Crystal record: MnAl5Cd (Ama2)

This crystal was modelled from MnAl6 (Cmcm) by replacing 16.7% of the Al by Cd in an ordered pattern.

How was it computed?
VASP relaxed the cell in r2SCAN, with PBE PAW potentials (Al, Mn_pv, Cd), a 500 eV cutoff, Gaussian smearing of 0.1 eV. A copy was also relaxed with PBEsol (GPAW) and the machine-learned potential PET-OMat-S.

Computing times, on virtual CPUs of a shared AMD EPYC server
Method | k-points | One run
r2SCAN (VASP) | 6×6×4 | not given
PBEsol (GPAW) | 6×6×4 | 2.9 min on 4 CPUs
PET-OMat-S | n/a | under 1 s on 1 CPU
PBEsol+DMFT (w2dynamics) | 8×8×4 | not given
One run is the wall time to compute the 14-atom cell from scratch, at fixed geometry with those k-points, plus any analysis of its bands, orbitals and charges, which differs between methods. DMFT's k-points and times are for primitive cells, which can have fewer atoms, and one run covers its bands and all the iterations of its loop.

The properties listed below are for a state with no moment on Mn. The formation energy's elemental references include antiferromagnetic fcc Mn. The density of states is a broadened average over interpolated bands, and can be 20% or more from the value at the Fermi level itself.

What does the calculation predict?
Formation energy (eV/atom): r2SCAN gives 0.039, PBEsol gives −0.053, PET-OMat-S gives −0.049
Volume per atom (Å³): r2SCAN gives 15.94, PBEsol gives 15.93, PET-OMat-S gives 16.44
Bulk modulus (GPa): PET-OMat-S gives 81
Density of states within 0.4 eV of E_F (states/eV per atom): r2SCAN gives 0.48, PBEsol gives 0.51

It has no band gap in r2SCAN, and the states at the Fermi level are mainly Mn d. Dynamical mean-field theory (PBEsol+DMFT in w2dynamics; U = 6 eV and J = 0.76 eV on Mn d) describes the paramagnet at 600 K. Such results depend on U and J. The paramagnet is a Fermi liquid. It has a mass enhancement of 1.3 and no large unscreened d moment.

What is known of its stability?
At 0 K, PET-OMat-S finds no imaginary vibration in a supercell of 56 atoms. In r2SCAN it is unstable against its elements.

Where are the atoms?
{"space_group": "Ama2 (No. 40)", "abc_angstrom": [8.611, 6.692, 7.743], "angles": [90, 90, 90], "sites": [["Al", "4a", 0, 0, 0.1746], ["Al", "4a", 0, 0, 0.8373], ["Al", "8c", 0.0944, 0.1454, 0.4985], ["Cd", "4b", 0.25, 0.2941, 0.1735], ["Al", "4b", 0.75, 0.2264, 0.3108], ["Mn", "4b", 0.75, 0.0566, 0.0066]]}